Triclinic NiPtAg12 from first principles

This crystal was built from NiCu6 (C2/m; itself made from Cu by substitution) by replacing 50% of the Ni by Pt in an ordered pattern, then replacing Cu by Ag.

The geometry is from r2SCAN (our DFT code, 500 eV cutoff) under symmetry constraints. Values from the hybrid HSE06 (our DFT code), PBEsol (our DFT code) and the machine-learned potential PET-OMat-S follow a separate relaxation.

Computing times, on virtual CPUs of a shared AMD EPYC server
Method | k-points | One run
r2SCAN (our DFT code) | 8×8×5 | 2 min on 4 CPUs
r2SCAN (VASP) | 8×8×5 | not given
PBEsol (our DFT code) | 8×8×5 | 2.8 min on 2 CPUs
r2SCAN+rVV10 (our DFT code) | 8×8×5 | 97 s on 4 CPUs
HSE06 (our DFT code) | 8×8×5 | 1.9 min on 16 CPUs
PET-OMat-S | n/a | under 1 s on 1 CPU
One run is the wall time to compute the 14-atom cell from scratch, at fixed geometry with those k-points, plus any analysis of its bands, orbitals and charges, which differs between methods.

The properties listed below are for a state with no moment on Ni. HSE06 tends to make a metal's bands too wide and its moments too large, so a GGA is often nearer to measurement. The density of states is a broadened average over interpolated bands, and can be 20% or more from the value at the Fermi level itself.

data_NiPtAg12
_symmetry_space_group_name_H-M 'P-1'
_symmetry_Int_Tables_number 2
_cell_length_a 4.963
_cell_length_b 5.731
_cell_length_c 9.019
_cell_angle_alpha 71.62
_cell_angle_beta 89.85
_cell_angle_gamma 73.41
loop_
_atom_site_label
_atom_site_fract_x
_atom_site_fract_y
_atom_site_fract_z
Pt1 0 0.5 0.5
Ni1 0 0 0.5
Ag1 0.4144 0.7187 0.3614
Ag2 0.4171 0.2116 0.3623
Ag3 0.8519 0.4209 0.2251
Ag4 0.1479 0.072 0.7753
Ag5 0.282 0.6441 0.0698
Ag6 0.2823 0.1452 0.0688

At 0 K, PBEsol finds no imaginary vibration at the zone centre. In r2SCAN it is unstable against its elements.

Property | r2SCAN | HSE06 | PBEsol | PET-OMat-S
Formation energy (eV/atom) | 0.048 | 0.054 | 0.047 | 0.036
Volume per atom (Å³) | 16.59 | 16.93 | 16.04 | 17.07
Bulk modulus (GPa) | n/a | n/a | n/a | 100
Density of states within 0.4 eV of E_F (states/eV per atom) | 0.41 | 0.28 | 0.44 | n/a
Highest phonon at Γ (cm⁻¹) | n/a | n/a | 194 | 176

It has no band gap in r2SCAN. It has none in HSE06 either.